Relaxed structures: C6H6In2F2Se4

In C6H6In2F2Se4 at 1 GPa, every F atom was replaced by Cl, Br or I. Each began in the structure of C6H6In2F2Se4, and the atoms and the lattice relaxed at 1 GPa within its symmetry.

C6H6In2F2Se4 (P-1), at 1 GPa, relaxed in r2SCAN+D4 (our DFT code):
{"group": "P-1", "cell": {"a": 6.386, "b": 6.497, "c": 8.341, "alpha": 102.63, "beta": 100.0, "gamma": 107.82}, "sites": [["C", "2i", 0.3259, 0.5645, 0.9251], ["C", "2i", 0.3907, 0.3989, 0.8357], ["C", "2i", 0.4394, 0.6715, 0.0964], ["F", "2i", 0.282, 0.3003, 0.6672], ["H", "2i", 0.1112, 0.8516, 0.5699], ["H", "2i", 0.1901, 0.6081, 0.8608], ["H", "2i", 0.2451, 0.3213, 0.352], ["In", "2i", 0.3682, 0.924, 0.2699], ["Se", "2i", 0.1029, 0.1315, 0.2019], ["Se", "2i", 0.2675, 0.738, 0.5187]]}

C6H6In2Cl2Se4 (P-1), at 1 GPa, relaxed in HSE06+D3 (VASP):
{"group": "P-1", "cell": {"a": 6.429, "b": 6.606, "c": 8.258, "alpha": 92.43, "beta": 100.56, "gamma": 94.99}, "sites": [["C", "2i", 0.3071, 0.5251, 0.8917], ["C", "2i", 0.396, 0.6725, 0.0164], ["C", "2i", 0.4151, 0.3539, 0.8783], ["Cl", "2i", 0.3124, 0.1644, 0.7268], ["H", "2i", 0.1738, 0.8526, 0.3924], ["H", "2i", 0.32, 0.8106, 0.0318], ["H", "2i", 0.3649, 0.2234, 0.2872], ["In", "2i", 0.0398, 0.5948, 0.7125], ["Se", "2i", 0.161, 0.1156, 0.2055], ["Se", "2i", 0.2553, 0.6644, 0.4643]]}

C6H6In2Cl2Se4 (P-1), at 1 GPa, relaxed in rVV10 (our DFT code):
{"group": "P-1", "cell": {"a": 6.38, "b": 6.51, "c": 8.307, "alpha": 91.65, "beta": 100.66, "gamma": 96.52}, "sites": [["C", "2i", 0.3011, 0.5199, 0.8948], ["C", "2i", 0.391, 0.6707, 0.0199], ["C", "2i", 0.4137, 0.3514, 0.878], ["Cl", "2i", 0.3061, 0.1548, 0.7245], ["H", "2i", 0.1953, 0.8659, 0.3946], ["H", "2i", 0.3114, 0.8075, 0.0369], ["H", "2i", 0.3803, 0.2265, 0.2712], ["In", "2i", 0.0282, 0.5906, 0.7136], ["Se", "2i", 0.1672, 0.1107, 0.1973], ["Se", "2i", 0.2739, 0.6732, 0.4754]]}

C6H6In2Cl2Se4 (P-1), at 1 GPa, relaxed in r2SCAN+D3(BJ) (our DFT code):
{"group": "P-1", "cell": {"a": 6.414, "b": 6.448, "c": 8.223, "alpha": 91.13, "beta": 100.81, "gamma": 96.26}, "sites": [["C", "2i", 0.3031, 0.5219, 0.8935], ["C", "2i", 0.3922, 0.6721, 0.0188], ["C", "2i", 0.415, 0.3522, 0.878], ["Cl", "2i", 0.3087, 0.1573, 0.725], ["H", "2i", 0.1883, 0.8661, 0.3896], ["H", "2i", 0.3138, 0.8096, 0.0354], ["H", "2i", 0.371, 0.2339, 0.2758], ["In", "2i", 0.0343, 0.5914, 0.7113], ["Se", "2i", 0.1644, 0.1174, 0.2014], ["Se", "2i", 0.2633, 0.6712, 0.4699]]}

C6H6In2Cl2Se4 (P-1), at 1 GPa, relaxed in r2SCAN+D4 (our DFT code):
{"group": "P-1", "cell": {"a": 6.432, "b": 6.47, "c": 8.242, "alpha": 91.25, "beta": 100.93, "gamma": 96.05}, "sites": [["C", "2i", 0.304, 0.5224, 0.8931], ["C", "2i", 0.3927, 0.672, 0.0182], ["C", "2i", 0.4154, 0.3528, 0.8781], ["Cl", "2i", 0.3101, 0.1585, 0.7252], ["H", "2i", 0.1855, 0.8641, 0.3894], ["H", "2i", 0.3146, 0.8095, 0.0346], ["H", "2i", 0.3688, 0.2318, 0.2788], ["In", "2i", 0.0359, 0.5921, 0.7113], ["Se", "2i", 0.1631, 0.1173, 0.2017], ["Se", "2i", 0.2616, 0.6701, 0.469]]}

C6H6In2Br2Se4 (P-1), at 1 GPa, relaxed in HSE06+D3 (VASP):
{"group": "P-1", "cell": {"a": 6.586, "b": 6.663, "c": 8.185, "alpha": 91.66, "beta": 100.45, "gamma": 93.5}, "sites": [["Br", "2i", 0.3152, 0.1496, 0.7174], ["C", "2i", 0.3091, 0.5239, 0.8925], ["C", "2i", 0.3927, 0.6703, 0.0153], ["C", "2i", 0.4205, 0.3558, 0.8808], ["H", "2i", 0.169, 0.845, 0.3863], ["H", "2i", 0.3137, 0.8061, 0.0296], ["H", "2i", 0.3548, 0.2271, 0.2782], ["In", "2i", 0.0433, 0.5934, 0.7135], ["Se", "2i", 0.1575, 0.1195, 0.2029], ["Se", "2i", 0.2476, 0.655, 0.4581]]}

C6H6In2Br2Se4 (P-1), at 1 GPa, relaxed in rVV10 (our DFT code):
{"group": "P-1", "cell": {"a": 6.519, "b": 6.59, "c": 8.226, "alpha": 90.93, "beta": 100.82, "gamma": 94.91}, "sites": [["Br", "2i", 0.305, 0.1399, 0.7151], ["C", "2i", 0.3022, 0.5189, 0.8961], ["C", "2i", 0.3883, 0.6684, 0.0193], ["C", "2i", 0.4176, 0.3537, 0.8803], ["H", "2i", 0.1923, 0.8567, 0.3897], ["H", "2i", 0.3061, 0.8027, 0.0353], ["H", "2i", 0.3752, 0.2302, 0.2673], ["In", "2i", 0.0294, 0.5901, 0.7149], ["Se", "2i", 0.1693, 0.1154, 0.1971], ["Se", "2i", 0.2674, 0.6629, 0.4715]]}

C6H6In2Br2Se4 (P-1), at 1 GPa, relaxed in r2SCAN+D3(BJ) (our DFT code):
{"group": "P-1", "cell": {"a": 6.531, "b": 6.558, "c": 8.131, "alpha": 100.8, "beta": 90.49, "gamma": 94.48}, "sites": [["Br", "2i", 0.1435, 0.3097, 0.7156], ["C", "2i", 0.3306, 0.611, 0.9815], ["C", "2i", 0.3546, 0.4196, 0.8802], ["C", "2i", 0.4792, 0.6957, 0.1051], ["H", "2i", 0.144, 0.8166, 0.6153], ["H", "2i", 0.1957, 0.6925, 0.9655], ["H", "2i", 0.2337, 0.3636, 0.2724], ["In", "2i", 0.4094, 0.9641, 0.287], ["Se", "2i", 0.1208, 0.164, 0.1999], ["Se", "2i", 0.3396, 0.7441, 0.535]]}

C6H6In2Br2Se4 (P-1), at 1 GPa, relaxed in r2SCAN+D4 (our DFT code):
{"group": "P-1", "cell": {"a": 6.556, "b": 6.577, "c": 8.146, "alpha": 100.84, "beta": 90.67, "gamma": 94.27}, "sites": [["Br", "2i", 0.1446, 0.3108, 0.716], ["C", "2i", 0.3305, 0.6103, 0.9821], ["C", "2i", 0.355, 0.4199, 0.8804], ["C", "2i", 0.4787, 0.6947, 0.1055], ["H", "2i", 0.1461, 0.8194, 0.6151], ["H", "2i", 0.1955, 0.6913, 0.9664], ["H", "2i", 0.2324, 0.3612, 0.2745], ["In", "2i", 0.4088, 0.9623, 0.2869], ["Se", "2i", 0.1207, 0.1626, 0.2002], ["Se", "2i", 0.3408, 0.7456, 0.5362]]}

C6H6In2I2Se4 (P-1), at 1 GPa, relaxed in HSE06+D3 (VASP):
{"group": "P-1", "cell": {"a": 6.709, "b": 7.069, "c": 7.931, "alpha": 99.61, "beta": 90.44, "gamma": 90.92}, "sites": [["C", "2i", 0.3333, 0.6089, 0.9833], ["C", "2i", 0.358, 0.4326, 0.8793], ["C", "2i", 0.4766, 0.6798, 0.1071], ["H", "2i", 0.1622, 0.8605, 0.635], ["H", "2i", 0.2011, 0.6912, 0.9683], ["H", "2i", 0.2317, 0.3134, 0.254], ["I", "2i", 0.1356, 0.3362, 0.697], ["In", "2i", 0.4089, 0.9385, 0.2805], ["Se", "2i", 0.1292, 0.1333, 0.1801], ["Se", "2i", 0.3557, 0.7823, 0.5667]]}

C6H6In2I2Se4 (P-1), at 1 GPa, relaxed in rVV10 (our DFT code):
{"group": "P-1", "cell": {"a": 6.662, "b": 6.947, "c": 7.991, "alpha": 99.85, "beta": 90.05, "gamma": 91.99}, "sites": [["C", "2i", 0.3334, 0.6115, 0.9798], ["C", "2i", 0.3561, 0.4279, 0.88], ["C", "2i", 0.4796, 0.6865, 0.1027], ["H", "2i", 0.1577, 0.8323, 0.6318], ["H", "2i", 0.2014, 0.6955, 0.9634], ["H", "2i", 0.2319, 0.3369, 0.2476], ["I", "2i", 0.1256, 0.3209, 0.6974], ["In", "2i", 0.4094, 0.9522, 0.2786], ["Se", "2i", 0.1216, 0.1495, 0.1789], ["Se", "2i", 0.3546, 0.7585, 0.5528]]}

C6H6In2I2Se4 (P-1), at 1 GPa, relaxed in r2SCAN+D3(BJ) (our DFT code):
{"group": "P-1", "cell": {"a": 6.607, "b": 7.019, "c": 7.879, "alpha": 80.22, "beta": 89.53, "gamma": 88.61}, "sites": [["C", "2i", 0.3334, 0.3881, 0.9807], ["C", "2i", 0.3568, 0.5686, 0.8795], ["C", "2i", 0.4788, 0.3161, 0.1043], ["H", "2i", 0.1561, 0.1545, 0.6369], ["H", "2i", 0.2016, 0.3038, 0.9643], ["H", "2i", 0.2337, 0.6783, 0.2515], ["I", "2i", 0.1289, 0.6706, 0.6972], ["In", "2i", 0.4109, 0.0547, 0.2803], ["Se", "2i", 0.1286, 0.8599, 0.1779], ["Se", "2i", 0.3546, 0.2273, 0.5608]]}

C6H6In2I2Se4 (P-1), at 1 GPa, relaxed in r2SCAN+D4 (our DFT code):
{"group": "P-1", "cell": {"a": 6.625, "b": 7.051, "c": 7.885, "alpha": 80.18, "beta": 89.63, "gamma": 88.76}, "sites": [["C", "2i", 0.3335, 0.3885, 0.9812], ["C", "2i", 0.3571, 0.568, 0.8797], ["C", "2i", 0.4787, 0.3172, 0.1047], ["H", "2i", 0.1568, 0.1511, 0.6367], ["H", "2i", 0.2019, 0.3046, 0.9651], ["H", "2i", 0.2336, 0.6816, 0.2523], ["I", "2i", 0.1299, 0.6686, 0.6974], ["In", "2i", 0.4109, 0.0566, 0.28], ["Se", "2i", 0.1294, 0.862, 0.1774], ["Se", "2i", 0.3548, 0.225, 0.5623]]}
